Relaxed structures: V2CSn

In V2CSn, every Sn atom was replaced by Al, Ga or Ge. Each began in the structure of V2CSn, and the atoms and the lattice relaxed within its symmetry.

V2CSn (R-3m), relaxed in PBEsol (our DFT code):
{"group": "R-3m", "cell": {"a": 3.073, "c": 19.622}, "sites": [["C", "3b", 0, 0, 0.5], ["Sn", "3a", 0, 0, 0], ["V", "6c", 0, 0, 0.2162]]}

V2CSn (R-3m), relaxed in optB86b-vdW (VASP):
{"group": "R-3m", "cell": {"a": 3.101, "c": 19.635}, "sites": [["C", "3b", 0, 0, 0.5], ["Sn", "3a", 0, 0, 0], ["V", "6c", 0, 0, 0.2161]]}

V2CSn (R-3m), relaxed in SG4 (VASP):
{"group": "R-3m", "cell": {"a": 3.064, "c": 19.695}, "sites": [["C", "3b", 0, 0, 0.5], ["Sn", "3a", 0, 0, 0], ["V", "6c", 0, 0, 0.2166]]}

V2CSn (R-3m), relaxed in r2SCAN+SOC (our DFT code):
{"group": "R-3m", "cell": {"a": 3.111, "c": 19.637}, "sites": [["C", "3b", 0, 0, 0.5], ["Sn", "3a", 0, 0, 0], ["V", "6c", 0, 0, 0.2152]]}

V2CSn (R-3m), relaxed in HSE06 (our DFT code):
{"group": "R-3m", "cell": {"a": 3.114, "c": 19.416}, "sites": [["C", "3b", 0, 0, 0.5], ["Sn", "3a", 0, 0, 0], ["V", "6c", 0, 0, 0.2137]]}

V2CSn (R-3m), relaxed in LDA (CP2K):
{"group": "R-3m", "cell": {"a": 3.048, "c": 19.449}, "sites": [["C", "3b", 0, 0, 0.5], ["Sn", "3a", 0, 0, 0], ["V", "6c", 0, 0, 0.2166]]}

V2CAl (R-3m), relaxed in optB86b-vdW (VASP):
{"group": "R-3m", "cell": {"a": 2.901, "c": 19.899}, "sites": [["Al", "3a", 0, 0, 0], ["C", "3b", 0, 0, 0.5], ["V", "6c", 0, 0, 0.222]]}

V2CAl (R-3m), relaxed in SG4 (VASP):
{"group": "R-3m", "cell": {"a": 2.887, "c": 19.854}, "sites": [["Al", "3a", 0, 0, 0], ["C", "3b", 0, 0, 0.5], ["V", "6c", 0, 0, 0.2217]]}

V2CAl (R-3m), relaxed in LDA (CP2K):
{"group": "R-3m", "cell": {"a": 2.865, "c": 19.598}, "sites": [["Al", "3a", 0, 0, 0], ["C", "3b", 0, 0, 0.5], ["V", "6c", 0, 0, 0.2221]]}

V2CGa (R-3m), relaxed in optB86b-vdW (VASP):
{"group": "R-3m", "cell": {"a": 2.922, "c": 19.291}, "sites": [["C", "3b", 0, 0, 0.5], ["Ga", "3a", 0, 0, 0], ["V", "6c", 0, 0, 0.2232]]}

V2CGa (R-3m), relaxed in SG4 (VASP):
{"group": "R-3m", "cell": {"a": 2.901, "c": 19.301}, "sites": [["C", "3b", 0, 0, 0.5], ["Ga", "3a", 0, 0, 0], ["V", "6c", 0, 0, 0.223]]}

V2CGa (R-3m), relaxed in r2SCAN+SOC (our DFT code):
{"group": "R-3m", "cell": {"a": 2.919, "c": 19.351}, "sites": [["C", "3b", 0, 0, 0.5], ["Ga", "3a", 0, 0, 0], ["V", "6c", 0, 0, 0.2229]]}

V2CGa (R-3m), relaxed in LDA (CP2K):
{"group": "R-3m", "cell": {"a": 2.885, "c": 19.02}, "sites": [["C", "3b", 0, 0, 0.5], ["Ga", "3a", 0, 0, 0], ["V", "6c", 0, 0, 0.2233]]}

V2CGe (R-3m), relaxed in PBEsol (our DFT code):
{"group": "R-3m", "cell": {"a": 2.937, "c": 18.922}, "sites": [["C", "3b", 0, 0, 0.5], ["Ge", "3a", 0, 0, 0], ["V", "6c", 0, 0, 0.2227]]}

V2CGe (R-3m), relaxed in optB86b-vdW (VASP):
{"group": "R-3m", "cell": {"a": 2.963, "c": 18.924}, "sites": [["C", "3b", 0, 0, 0.5], ["Ge", "3a", 0, 0, 0], ["V", "6c", 0, 0, 0.2229]]}

V2CGe (R-3m), relaxed in SG4 (VASP):
{"group": "R-3m", "cell": {"a": 2.933, "c": 18.973}, "sites": [["C", "3b", 0, 0, 0.5], ["Ge", "3a", 0, 0, 0], ["V", "6c", 0, 0, 0.2228]]}

V2CGe (R-3m), relaxed in r2SCAN+SOC (our DFT code):
{"group": "R-3m", "cell": {"a": 2.965, "c": 18.935}, "sites": [["C", "3b", 0, 0, 0.5], ["Ge", "3a", 0, 0, 0], ["V", "6c", 0, 0, 0.2225]]}

V2CGe (R-3m), relaxed in HSE06 (our DFT code):
{"group": "R-3m", "cell": {"a": 2.938, "c": 18.965}, "sites": [["C", "3b", 0, 0, 0.5], ["Ge", "3a", 0, 0, 0], ["V", "6c", 0, 0, 0.2217]]}

V2CGe (R-3m), relaxed in LDA (CP2K):
{"group": "R-3m", "cell": {"a": 2.922, "c": 18.691}, "sites": [["C", "3b", 0, 0, 0.5], ["Ge", "3a", 0, 0, 0], ["V", "6c", 0, 0, 0.2231]]}

V2CAl (R-3m), held on the lattice of V2CSn, relaxed in r2SCAN (our DFT code):
{"group": "R-3m", "cell": {"a": 3.11, "c": 19.652}, "sites": [["Al", "3a", 0, 0, 0], ["C", "3b", 0, 0, 0.5], ["V", "6c", 0, 0, 0.2176]]}

V2CAl (R-3m), held on the lattice of V2CSn, relaxed in PBEsol (our DFT code):
{"group": "R-3m", "cell": {"a": 3.073, "c": 19.621}, "sites": [["Al", "3a", 0, 0, 0], ["C", "3b", 0, 0, 0.5], ["V", "6c", 0, 0, 0.2185]]}

V2CAl (R-3m), held on the lattice of V2CSn, relaxed in optB86b-vdW (VASP):
{"group": "R-3m", "cell": {"a": 3.1, "c": 19.641}, "sites": [["Al", "3a", 0, 0, 0], ["C", "3b", 0, 0, 0.5], ["V", "6c", 0, 0, 0.2185]]}

V2CAl (R-3m), held on the lattice of V2CSn, relaxed in SG4 (VASP):
{"group": "R-3m", "cell": {"a": 3.06, "c": 19.725}, "sites": [["Al", "3a", 0, 0, 0], ["C", "3b", 0, 0, 0.5], ["V", "6c", 0, 0, 0.2189]]}

V2CAl (R-3m), held on the lattice of V2CSn, relaxed in r2SCAN+SOC (our DFT code):
{"group": "R-3m", "cell": {"a": 3.111, "c": 19.638}, "sites": [["Al", "3a", 0, 0, 0], ["C", "3b", 0, 0, 0.5], ["V", "6c", 0, 0, 0.2175]]}

V2CAl (R-3m), held on the lattice of V2CSn, relaxed in HSE06 (our DFT code):
{"group": "R-3m", "cell": {"a": 3.114, "c": 19.416}, "sites": [["Al", "3a", 0, 0, 0], ["C", "3b", 0, 0, 0.5], ["V", "6c", 0, 0, 0.2162]]}

V2CAl (R-3m), held on the lattice of V2CSn, relaxed in LDA (CP2K):
{"group": "R-3m", "cell": {"a": 3.048, "c": 19.452}, "sites": [["Al", "3a", 0, 0, 0], ["C", "3b", 0, 0, 0.5], ["V", "6c", 0, 0, 0.219]]}
